Relaxed structures: In3AlP2As2

One point defect at a time was put into In3AlP2As2: Al vacancy; As vacancy; Cu interstitial. The perfect cell has 32 atoms. Its lattice was held, and the atoms relaxed.

In3AlP2As2 (C2), relaxed in r2SCAN+D4:
{"group": "C2", "cell": {"a": 13.093, "b": 5.878, "c": 5.875, "beta": 116.42}, "sites": [["Al", "2a", 0, 0.0117, 0], ["As", "4c", 0.1195, 0.7637, 0.3562], ["In", "2b", 0, 0.4893, 0.5], ["In", "4c", 0.25, 0.9987, 0.7602], ["P", "4c", 0.1195, 0.2371, 0.8828]]}

A neutral Al vacancy in In3AlP2As2 (C2), 32-atom cell, relaxed in r2SCAN:
{"group": "C2", "cell": {"a": 11.792, "b": 11.796, "c": 13.135, "beta": 116.45}, "sites": [["Al", "2a", 0, 0.4941, 0], ["Al", "2a", 0, 0.9931, 0], ["Al", "2b", 0, 0.7457, 0.5], ["As", "4c", 0.1585, 0.3618, 0.6039], ["As", "4c", 0.1789, 0.8702, 0.6199], ["As", "4c", 0.1797, 0.6181, 0.1214], ["As", "4c", 0.1799, 0.1168, 0.121], ["In", "4c", 0.1136, 0.0043, 0.7454], ["In", "4c", 0.1175, 0.4969, 0.7445], ["In", "4c", 0.1195, 0.2485, 0.2529], ["In", "4c", 0.1307, 0.7526, 0.2576], ["In", "4c", 0.2473, 0.755, 0.9982], ["In", "4c", 0.2482, 0.0063, 0.4958], ["P", "4c", 0.054, 0.8809, 0.8766], ["P", "4c", 0.0593, 0.3808, 0.8806], ["P", "4c", 0.0597, 0.137, 0.3869], ["P", "4c", 0.06, 0.6324, 0.3812]]}

A neutral Al vacancy in In3AlP2As2 (C2), 32-atom cell, relaxed in PBEsol:
{"group": "C2", "cell": {"a": 11.748, "b": 11.751, "c": 13.092, "beta": 116.43}, "sites": [["Al", "2a", 0, 0.4939, 0], ["Al", "2a", 0, 0.993, 0], ["Al", "2b", 0, 0.7457, 0.5], ["As", "4c", 0.1492, 0.3558, 0.5977], ["As", "4c", 0.1797, 0.8712, 0.6194], ["As", "4c", 0.1805, 0.6192, 0.1213], ["As", "4c", 0.1809, 0.1165, 0.1234], ["In", "4c", 0.1119, 0.0064, 0.7435], ["In", "4c", 0.117, 0.4951, 0.7424], ["In", "4c", 0.1182, 0.2481, 0.2543], ["In", "4c", 0.1333, 0.753, 0.2597], ["In", "4c", 0.246, 0.7557, 0.9957], ["In", "4c", 0.2471, 0.0059, 0.492], ["P", "4c", 0.0521, 0.8815, 0.8739], ["P", "4c", 0.0579, 0.1417, 0.3919], ["P", "4c", 0.0603, 0.3803, 0.8806], ["P", "4c", 0.0613, 0.6315, 0.382]]}

A neutral Al vacancy in In3AlP2As2 (C2), 32-atom cell, relaxed in r2SCAN+D4:
{"group": "C2", "cell": {"a": 11.75, "b": 11.755, "c": 13.093, "beta": 116.42}, "sites": [["Al", "2a", 0, 0.4942, 0], ["Al", "2a", 0, 0.9931, 0], ["Al", "2b", 0, 0.7459, 0.5], ["As", "4c", 0.156, 0.3605, 0.6021], ["As", "4c", 0.179, 0.8702, 0.6198], ["As", "4c", 0.1798, 0.6183, 0.1212], ["As", "4c", 0.18, 0.1166, 0.1216], ["In", "4c", 0.1132, 0.0049, 0.7449], ["In", "4c", 0.1173, 0.4965, 0.7441], ["In", "4c", 0.1191, 0.2484, 0.2533], ["In", "4c", 0.1317, 0.7526, 0.2582], ["In", "4c", 0.2468, 0.7551, 0.9973], ["In", "4c", 0.248, 0.0062, 0.4951], ["P", "4c", 0.0532, 0.8811, 0.8758], ["P", "4c", 0.0592, 0.1382, 0.3885], ["P", "4c", 0.0596, 0.3806, 0.8808], ["P", "4c", 0.0602, 0.6323, 0.3814]]}

A neutral As vacancy in In3AlP2As2 (C2), 32-atom cell, relaxed in r2SCAN:
31
Lattice="-2.6468 -5.8981 5.2683 2.6468 -5.8981 -5.2683 7.8824 0 10.5075" pbc="T T T"
In 1.33 -8.766 -2.618
In 3.906 -5.856 -1.345
As 1.949 -4.346 -0.479
Al 0.068 -5.884 0.137
As 4.702 -7.493 0.568
In 2.546 -8.774 1.386
In 2.833 -2.668 1.47
P 0.617 -1.36 1.876
P 0.66 -7.203 2.077
In 5.215 -5.861 2.564
In -1.307 -8.765 2.678
P 3.293 -10.329 3.283
P 3.325 -4.336 3.377
In 1.429 -5.854 4.228
As 5.832 -7.429 4.643
As -0.805 -4.483 4.685
Al 4.344 -9.276 5.058
Al 4.006 -3.048 5.24
As 8.602 -4.47 5.88
In 6.523 -5.872 6.701
P 4.583 -10.264 7.148
P 4.429 -4.47 7.104
In 2.286 -6.148 7.335
P 7.191 -1.418 8.604
P 7.301 -7.239 8.734
In 5.236 -3.027 9.086
In 5.276 -8.768 9.164
As 3.107 -7.392 9.706
Al 7.823 -0.056 10.503
As 5.985 -4.484 11.148
In 3.896 -5.949 11.793

A neutral As vacancy in In3AlP2As2 (C2), 32-atom cell, relaxed in PBEsol:
31
Lattice="-2.6371 -5.8754 5.2486 2.6371 -5.8754 -5.2486 7.8592 0 10.4712" pbc="T T T"
In 1.333 -8.732 -2.609
In 3.891 -5.833 -1.344
As 1.95 -4.317 -0.47
Al 0.076 -5.864 0.146
As 4.685 -7.468 0.562
In 2.532 -8.74 1.385
In 2.845 -2.643 1.462
P 0.625 -1.361 1.867
P 0.661 -7.174 2.09
In 5.196 -5.837 2.552
In -1.303 -8.73 2.669
P 3.287 -10.304 3.256
P 3.308 -4.322 3.356
In 1.432 -5.841 4.232
As 5.815 -7.387 4.63
As -0.797 -4.469 4.667
Al 4.319 -9.237 5.043
Al 4 -3.043 5.218
As 8.572 -4.449 5.862
In 6.504 -5.848 6.69
P 4.568 -10.225 7.136
P 4.407 -4.464 7.085
In 2.283 -6.125 7.295
P 7.16 -1.421 8.563
P 7.289 -7.215 8.707
In 5.261 -8.726 9.132
In 5.208 -3.018 9.054
As 3.095 -7.349 9.656
Al 7.795 -0.064 10.46
As 5.966 -4.466 11.11
In 3.878 -5.921 11.749

A neutral As vacancy in In3AlP2As2 (C2), 32-atom cell, relaxed in r2SCAN+D4:
31
Lattice="-2.6382 -5.8776 5.2493 2.6382 -5.8776 -5.2493 7.8601 0 10.4714" pbc="T T T"
In 1.331 -8.737 -2.608
In 3.893 -5.836 -1.341
As 1.946 -4.327 -0.474
Al 0.072 -5.861 0.143
As 4.689 -7.468 0.566
In 2.536 -8.744 1.381
In 2.836 -2.651 1.46
P 0.619 -1.357 1.866
P 0.66 -7.176 2.077
In 5.197 -5.839 2.556
In -1.304 -8.734 2.669
P 3.287 -10.298 3.268
P 3.31 -4.321 3.363
In 1.43 -5.842 4.224
As 5.812 -7.399 4.63
As -0.8 -4.472 4.667
Al 4.326 -9.241 5.041
Al 3.994 -3.038 5.22
As 8.577 -4.454 5.861
In 6.506 -5.851 6.683
P 4.567 -10.225 7.126
P 4.413 -4.458 7.08
In 2.28 -6.133 7.3
P 7.165 -1.414 8.572
P 7.287 -7.214 8.709
In 5.263 -8.734 9.133
In 5.215 -3.017 9.054
As 3.097 -7.364 9.667
Al 7.799 -0.057 10.464
As 5.968 -4.468 11.109
In 3.882 -5.927 11.749

A neutral Cu interstitial in In3AlP2As2 (C2), 32-atom cell, relaxed in r2SCAN:
33
Lattice="-2.6468 -5.8981 5.2683 2.6468 -5.8981 -5.2683 7.8824 0 10.5075" pbc="T T T"
Cu 1.359 -6.089 -2.679
In 4.063 -5.901 -1.405
As 1.925 -4.505 -0.685
Al 0.046 -5.983 -0.057
Al 0.026 -0.085 -0.033
As 4.74 -7.476 0.568
In 2.636 -8.84 1.315
In 2.674 -2.956 1.348
P 0.681 -7.287 1.821
P 0.643 -1.417 1.842
In -1.287 -8.734 2.589
In 5.301 -5.854 2.574
In -1.287 -3.021 2.589
P 3.35 -10.24 3.321
P 3.36 -4.376 3.359
In 1.389 -5.912 3.856
As 5.862 -7.476 4.581
As -0.716 -4.549 4.637
Al 3.977 -8.931 5.204
Al 3.978 -3.033 5.214
As 2.115 -7.46 5.837
As 8.676 -4.505 5.834
In 6.538 -5.901 6.554
P 4.595 -10.274 7.058
P 4.605 -4.342 7.096
In 2.654 -5.835 7.843
P 7.312 -7.315 8.575
P 7.273 -1.389 8.597
In 5.281 -8.854 9.069
In 5.319 -2.942 9.103
As 3.193 -7.46 9.849
As 6.024 -4.549 11.048
In 3.918 -5.912 11.83

A neutral Cu interstitial in In3AlP2As2 (C2), 32-atom cell, relaxed in PBEsol:
33
Lattice="-2.6371 -5.8754 5.2486 2.6371 -5.8754 -5.2486 7.8592 0 10.4712" pbc="T T T"
Cu 1.355 -6.056 -2.669
In 4.047 -5.877 -1.403
As 1.92 -4.479 -0.682
Al 0.048 -5.964 -0.06
Al 0.023 -0.089 -0.03
As 4.725 -7.443 0.569
In 2.629 -8.803 1.313
In 2.668 -2.942 1.351
P 0.681 -7.263 1.817
P 0.64 -1.421 1.839
In -1.283 -8.697 2.579
In 5.284 -5.828 2.566
In -1.283 -3.011 2.579
P 3.339 -10.205 3.303
P 3.347 -4.364 3.345
In 1.381 -5.889 3.839
As 5.843 -7.443 4.564
As -0.712 -4.529 4.624
Al 3.964 -8.902 5.184
Al 3.967 -3.027 5.197
As 2.106 -7.429 5.818
As 8.649 -4.479 5.814
In 6.521 -5.877 6.535
P 4.584 -10.239 7.037
P 4.593 -4.329 7.078
In 2.647 -5.808 7.815
P 7.292 -7.297 8.542
P 7.25 -1.388 8.564
In 5.263 -8.818 9.03
In 5.302 -2.927 9.068
As 3.188 -7.429 9.812
As 6.006 -4.529 11.006
In 3.912 -5.889 11.791

A neutral Cu interstitial in In3AlP2As2 (C2), 32-atom cell, relaxed in r2SCAN+D4:
33
Lattice="-2.6382 -5.8776 5.2493 2.6382 -5.8776 -5.2493 7.8601 0 10.4714" pbc="T T T"
Cu 1.355 -6.058 -2.67
In 4.05 -5.88 -1.399
As 1.92 -4.485 -0.678
Al 0.047 -5.962 -0.059
Al 0.025 -0.085 -0.031
As 4.725 -7.451 0.566
In 2.627 -8.81 1.31
In 2.668 -2.944 1.347
P 0.679 -7.262 1.813
P 0.642 -1.415 1.836
In -1.283 -8.702 2.58
In 5.285 -5.835 2.566
In -1.283 -3.012 2.58
P 3.34 -10.205 3.309
P 3.35 -4.362 3.348
In 1.385 -5.892 3.841
As 5.845 -7.451 4.566
As -0.715 -4.535 4.621
Al 3.966 -8.901 5.185
Al 3.966 -3.023 5.196
As 2.11 -7.434 5.817
As 8.65 -4.485 5.811
In 6.52 -5.88 6.531
P 4.581 -10.239 7.033
P 4.592 -4.327 7.072
In 2.647 -5.813 7.815
P 7.29 -7.293 8.545
P 7.252 -1.385 8.568
In 5.264 -8.821 9.035
In 5.305 -2.932 9.072
As 3.183 -7.434 9.814
As 6.008 -4.535 11.01
In 3.909 -5.892 11.789
